Relaxed structures: Ca6O5F

In Ca6O5F, one O atom in 15 (site 3 of 3) was replaced by S, Cl or Se. All runs used one cell of 36 atoms, in which the atoms and the lattice relaxed.

Ca6O5F (C2/m), relaxed in HSE06:
{"group": "C2/m", "cell": {"a": 5.899, "b": 10.219, "c": 5.892, "beta": 109.47}, "sites": [["Ca", "4i", 0.2404, 0, 0.7596], ["Ca", "8j", 0.2414, 0.1732, 0.2443], ["F", "2d", 0, 0.5, 0.5], ["O", "2a", 0, 0, 0], ["O", "4g", 0, 0.3353, 0], ["O", "4h", 0, 0.1671, 0.5]]}

S substituting for O (site 3 of 3) in Ca6O5F (C2/m), 1 in 15, relaxed in r2SCAN:
36
Lattice="-0.9905 -5.1517 -5.6284 -0.9905 5.1517 -5.6284 7.9426 0 -5.6304" pbc="T T T"
F 2.042 -0.021 -14.064
Ca 5.994 3.372 -12.671
Ca 5.874 -0.005 -12.638
Ca 5.872 -3.358 -12.543
Ca -0.013 -0.101 -12.515
O 1.043 -1.709 -11.273
O 3.974 0.005 -11.258
O 6.916 1.696 -11.315
O 6.906 -1.709 -11.244
O 1.033 1.696 -11.201
Ca 2.077 -3.358 -9.973
Ca 4.929 -1.763 -9.866
Ca 2.075 -0.005 -9.878
Ca 4.935 1.786 -9.892
Ca 5.023 5.147 -9.893
Ca 1.955 3.372 -9.845
O 5.944 -3.433 -8.453
F 5.906 -0.021 -8.452
O 5.899 3.459 -8.456
O 3.04 -1.692 -8.432
F 0.003 0.049 -8.443
O 2.996 1.719 -8.435
O 0.003 3.372 -8.443
Ca 4.004 -3.366 -6.996
Ca 3.916 -0.005 -6.995
Ca 1.033 1.773 -6.992
Ca 4.01 3.388 -7.022
Ca 1.13 -1.695 -6.915
O 4.965 -1.7 -5.63
O 2.03 0.006 -5.637
O 7.9 0.006 -5.622
O 4.965 1.708 -5.63
Ca 0.019 -0.101 -4.371
Ca -0.036 -3.379 -4.265
Ca -0.133 3.456 -4.343
S 0.994 1.715 -2.815

S substituting for O (site 3 of 3) in Ca6O5F (C2/m), 1 in 15, relaxed in PBEsol:
36
Lattice="-0.9842 -5.1197 -5.5926 -0.9842 5.1197 -5.5926 7.8937 0 -5.5948" pbc="T T T"
F 2.028 -0.019 -13.975
Ca 5.838 -0.005 -12.557
Ca 5.957 3.351 -12.591
Ca 5.837 -3.337 -12.464
Ca -0.013 -0.1 -12.435
O 1.035 -1.701 -11.199
O 6.866 -1.701 -11.174
O 3.95 0.004 -11.187
O 6.875 1.687 -11.241
O 1.026 1.687 -11.132
Ca 2.064 -3.337 -9.909
Ca 4.899 -1.753 -9.803
Ca 2.063 -0.005 -9.816
Ca 4.904 1.775 -9.829
Ca 1.943 3.351 -9.783
Ca 4.993 5.115 -9.831
O 5.908 -3.411 -8.399
O 3.019 -1.684 -8.378
F 0.003 0.047 -8.389
F 5.873 -0.019 -8.399
O 2.976 1.709 -8.382
O 0.003 3.354 -8.389
O 5.866 3.436 -8.402
Ca 3.98 -3.345 -6.952
Ca 3.891 -0.005 -6.95
Ca 3.985 3.367 -6.978
Ca 1.124 -1.686 -6.872
Ca 1.027 1.762 -6.948
O 4.934 -1.691 -5.594
O 2.016 0.007 -5.6
O 7.853 0.007 -5.588
O 4.934 1.699 -5.594
Ca 0.02 -0.1 -4.343
Ca -0.133 3.434 -4.314
Ca -0.036 -3.358 -4.238
S 0.988 1.704 -2.797

S substituting for O (site 3 of 3) in Ca6O5F (C2/m), 1 in 15, relaxed in HSE06:
36
Lattice="-0.9934 -5.1659 -5.6414 -0.9934 5.1659 -5.6414 7.9637 0 -5.643" pbc="T T T"
F 2.056 -0.026 -14.099
Ca 5.885 -0.005 -12.662
Ca 6.015 3.378 -12.7
Ca 5.895 -3.363 -12.567
Ca -0.02 -0.098 -12.54
O 1.048 -1.711 -11.306
O 6.921 -1.711 -11.262
O 3.985 0.007 -11.284
O 6.93 1.701 -11.344
O 1.039 1.701 -11.224
Ca 2.075 -3.363 -10.001
Ca 4.94 -1.772 -9.888
Ca 2.085 -0.005 -9.905
Ca 4.946 1.796 -9.915
Ca 1.954 3.378 -9.868
Ca 5.042 5.16 -9.918
O 5.958 -3.44 -8.471
O 3.053 -1.696 -8.453
F 5.913 -0.026 -8.469
F 0.003 0.058 -8.462
O 3.005 1.726 -8.455
O 0.003 3.376 -8.462
O 5.91 3.47 -8.474
Ca 4.016 -3.37 -7.012
Ca 3.921 -0.006 -7.008
Ca 1.037 1.782 -7.007
Ca 4.023 3.394 -7.039
Ca 1.135 -1.709 -6.932
O 2.034 0.002 -5.657
O 4.978 -1.705 -5.642
O 7.922 0.002 -5.628
O 4.978 1.714 -5.642
Ca 0.026 -0.098 -4.385
Ca -0.136 3.457 -4.351
Ca -0.038 -3.384 -4.276
S 0.996 1.717 -2.821

Cl substituting for O (site 3 of 3) in Ca6O5F (C2/m), 1 in 15, relaxed in r2SCAN:
36
Lattice="-0.9871 -5.1399 -5.6101 -0.9871 5.1399 -5.6101 7.9353 0 -5.6156" pbc="T T T"
F 2.031 -0.014 -14.02
Ca 5.875 -0.004 -12.602
Ca 5.995 3.364 -12.63
Ca 5.858 -3.358 -12.504
Ca 0.007 -0.112 -12.471
O 6.926 1.691 -11.258
O 1.034 -1.713 -11.212
O 6.915 -1.713 -11.236
O 3.974 0.002 -11.224
O 1.022 1.691 -11.19
Ca 2.09 -3.358 -9.944
Ca 4.934 1.782 -9.861
Ca 5.028 5.133 -9.866
Ca 4.929 -1.76 -9.839
Ca 2.074 -0.004 -9.846
Ca 1.953 3.364 -9.818
O 5.941 -3.425 -8.43
O 3.021 -1.699 -8.408
F 0.006 0.022 -8.416
F 5.917 -0.014 -8.428
O 2.995 1.715 -8.407
O 0.006 3.397 -8.416
O 5.915 3.441 -8.429
Ca 4.001 -3.358 -6.977
Ca 3.908 -0.007 -6.972
Ca 1.031 1.769 -6.965
Ca 4.007 3.38 -6.999
Ca 1.125 -1.673 -6.882
O 4.961 -1.694 -5.614
O 2.024 0.015 -5.599
O 7.898 0.015 -5.629
O 4.961 1.705 -5.614
Ca 0.006 -0.112 -4.362
Ca -0.031 -3.371 -4.257
Ca -0.125 3.467 -4.34
Cl 0.994 1.712 -2.806

Cl substituting for O (site 3 of 3) in Ca6O5F (C2/m), 1 in 15, relaxed in PBEsol:
36
Lattice="-0.9812 -5.1091 -5.5762 -0.9812 5.1091 -5.5762 7.8868 0 -5.5814" pbc="T T T"
F 2.013 -0.012 -13.935
Ca 5.957 3.343 -12.553
Ca 5.838 -0.004 -12.525
Ca 5.822 -3.337 -12.427
Ca 0.006 -0.112 -12.394
O 6.875 -1.706 -11.17
O 3.95 0.002 -11.156
O 6.885 1.683 -11.186
O 1.024 -1.706 -11.142
O 1.014 1.683 -11.126
Ca 2.077 -3.337 -9.885
Ca 4.898 -1.749 -9.778
Ca 2.061 -0.004 -9.787
Ca 4.902 1.771 -9.801
Ca 1.942 3.343 -9.759
Ca 4.997 5.103 -9.805
O 5.905 -3.404 -8.379
O 2.998 -1.691 -8.357
F 0.006 0.019 -8.365
F 5.886 -0.012 -8.377
O 2.975 1.705 -8.357
O 0.006 3.38 -8.365
O 5.882 3.419 -8.379
Ca 3.982 3.36 -6.958
Ca 3.978 -3.338 -6.935
Ca 3.884 -0.007 -6.93
Ca 1.025 1.759 -6.924
Ca 1.12 -1.663 -6.841
O 4.931 -1.685 -5.58
O 2.01 0.015 -5.564
O 7.852 0.015 -5.596
O 4.931 1.698 -5.58
Ca 0.006 -0.112 -4.336
Ca -0.126 3.446 -4.313
Ca -0.031 -3.35 -4.23
Cl 0.987 1.701 -2.789

Cl substituting for O (site 3 of 3) in Ca6O5F (C2/m), 1 in 15, relaxed in HSE06:
36
Lattice="-0.9892 -5.1561 -5.6249 -0.9892 5.1561 -5.6249 7.9645 0 -5.6325" pbc="T T T"
F 2.06 -0.026 -14.062
Ca 6.027 3.372 -12.668
Ca 5.894 -0.005 -12.634
Ca 5.895 -3.363 -12.537
Ca -0.001 -0.104 -12.5
O 1.047 -1.713 -11.253
O 6.934 -1.713 -11.257
O 3.991 0.006 -11.255
O 6.946 1.697 -11.297
O 1.035 1.697 -11.212
Ca 2.087 -3.363 -9.973
Ca 4.945 -1.771 -9.867
Ca 2.087 -0.005 -9.876
Ca 4.955 1.794 -9.888
Ca 5.054 5.148 -9.898
Ca 1.955 3.372 -9.842
O 5.961 -3.434 -8.455
O 5.924 3.459 -8.451
O 3.047 -1.697 -8.434
F 0.008 0.034 -8.439
F 5.922 -0.026 -8.447
O 3.01 1.722 -8.43
O 0.008 3.4 -8.439
Ca 4.016 -3.363 -6.997
Ca 3.916 -0.008 -6.987
Ca 1.037 1.78 -6.978
Ca 4.025 3.385 -7.018
Ca 1.129 -1.693 -6.902
O 4.98 -1.702 -5.63
O 2.038 0.009 -5.624
O 7.922 0.009 -5.636
O 4.98 1.713 -5.63
Ca 0.018 -0.104 -4.377
Ca -0.123 3.464 -4.35
Ca -0.031 -3.376 -4.274
Cl 0.998 1.715 -2.814

Se substituting for O (site 3 of 3) in Ca6O5F (C2/m), 1 in 15, relaxed in r2SCAN:
36
Lattice="-0.9926 -5.1695 -5.6564 -0.9926 5.1695 -5.6564 7.9813 0 -5.6623" pbc="T T T"
F 2.071 -0.028 -14.135
Ca 5.9 -0.004 -12.71
Ca 6.023 3.382 -12.749
Ca 5.871 -3.364 -12.58
Ca 0.009 -0.13 -12.544
O 6.943 1.702 -11.388
O 1.069 -1.723 -11.335
O 6.926 -1.723 -11.298
O 3.997 0.006 -11.317
O 1.052 1.702 -11.246
Ca 2.124 -3.364 -10.054
Ca 4.954 -1.764 -9.911
Ca 2.094 -0.004 -9.923
Ca 4.959 1.792 -9.948
Ca 1.971 3.382 -9.884
Ca 5.044 5.163 -9.942
O 5.971 -3.445 -8.498
O 3.07 -1.692 -8.472
F 5.924 -0.028 -8.499
F 0.007 0.066 -8.486
O 3.016 1.725 -8.479
O 0.007 3.371 -8.486
O 5.917 3.477 -8.505
Ca 4.033 3.405 -7.066
Ca 4.028 -3.377 -7.029
Ca 3.943 -0.006 -7.035
Ca 1.041 1.777 -7.03
Ca 1.179 -1.68 -6.925
O 4.99 -1.707 -5.66
O 2.054 0.012 -5.668
O 7.926 0.012 -5.653
O 4.99 1.716 -5.66
Ca 0.005 -0.13 -4.427
Ca -0.173 3.489 -4.39
Ca -0.035 -3.392 -4.285
Se 0.999 1.72 -2.829

Se substituting for O (site 3 of 3) in Ca6O5F (C2/m), 1 in 15, relaxed in PBEsol:
36
Lattice="-0.9866 -5.138 -5.6207 -0.9866 5.138 -5.6207 7.9325 0 -5.6265" pbc="T T T"
F 2.056 -0.028 -14.045
Ca 5.987 3.361 -12.669
Ca 5.864 -0.003 -12.629
Ca 5.835 -3.343 -12.501
Ca 0.008 -0.13 -12.464
O 1.061 -1.715 -11.261
O 6.902 1.694 -11.313
O 6.885 -1.715 -11.229
O 3.973 0.006 -11.245
O 1.044 1.694 -11.177
Ca 2.11 -3.343 -9.989
Ca 2.082 -0.003 -9.861
Ca 4.928 1.782 -9.884
Ca 5.014 5.132 -9.88
Ca 4.924 -1.753 -9.848
Ca 1.959 3.361 -9.822
O 5.885 3.454 -8.452
O 5.936 -3.423 -8.444
O 3.048 -1.684 -8.418
F 5.889 -0.028 -8.445
F 0.007 0.064 -8.432
O 2.996 1.715 -8.425
O 0.007 3.353 -8.432
Ca 4.005 -3.356 -6.985
Ca 3.919 -0.006 -6.99
Ca 1.035 1.766 -6.986
Ca 4.008 3.385 -7.022
Ca 1.173 -1.671 -6.883
O 4.959 -1.698 -5.625
O 2.04 0.013 -5.63
O 7.879 0.013 -5.619
O 4.959 1.708 -5.625
Ca 0.005 -0.13 -4.4
Ca -0.173 3.467 -4.36
Ca -0.035 -3.371 -4.258
Se 0.993 1.709 -2.811

Se substituting for O (site 3 of 3) in Ca6O5F (C2/m), 1 in 15, relaxed in HSE06:
36
Lattice="-0.9959 -5.1862 -5.6725 -0.9959 5.1862 -5.6725 8.0081 0 -5.6785" pbc="T T T"
F 2.089 -0.034 -14.178
Ca 6.05 3.389 -12.786
Ca 5.915 -0.002 -12.741
Ca 5.898 -3.371 -12.607
Ca 0.003 -0.129 -12.573
O 1.077 -1.726 -11.377
O 6.961 1.709 -11.423
O 6.944 -1.726 -11.321
O 4.011 0.009 -11.349
O 1.06 1.709 -11.275
Ca 2.124 -3.371 -10.091
Ca 2.107 -0.002 -9.957
Ca 4.973 1.803 -9.976
Ca 5.066 5.178 -9.972
Ca 4.969 -1.773 -9.936
Ca 1.972 3.389 -9.912
O 5.989 -3.454 -8.521
O 3.086 -1.696 -8.498
F 5.932 -0.034 -8.52
F 0.007 0.078 -8.51
O 3.028 1.732 -8.504
O 0.007 3.375 -8.51
O 5.932 3.491 -8.527
Ca 3.951 -0.008 -7.053
Ca 1.045 1.788 -7.051
Ca 4.049 3.413 -7.089
Ca 4.045 -3.383 -7.049
Ca 1.189 -1.695 -6.947
O 5.007 -1.714 -5.677
O 2.061 0.008 -5.692
O 7.953 0.008 -5.661
O 5.007 1.724 -5.677
Ca 0.01 -0.129 -4.446
Ca -0.18 3.491 -4.4
Ca -0.035 -3.399 -4.296
Se 1.003 1.723 -2.837
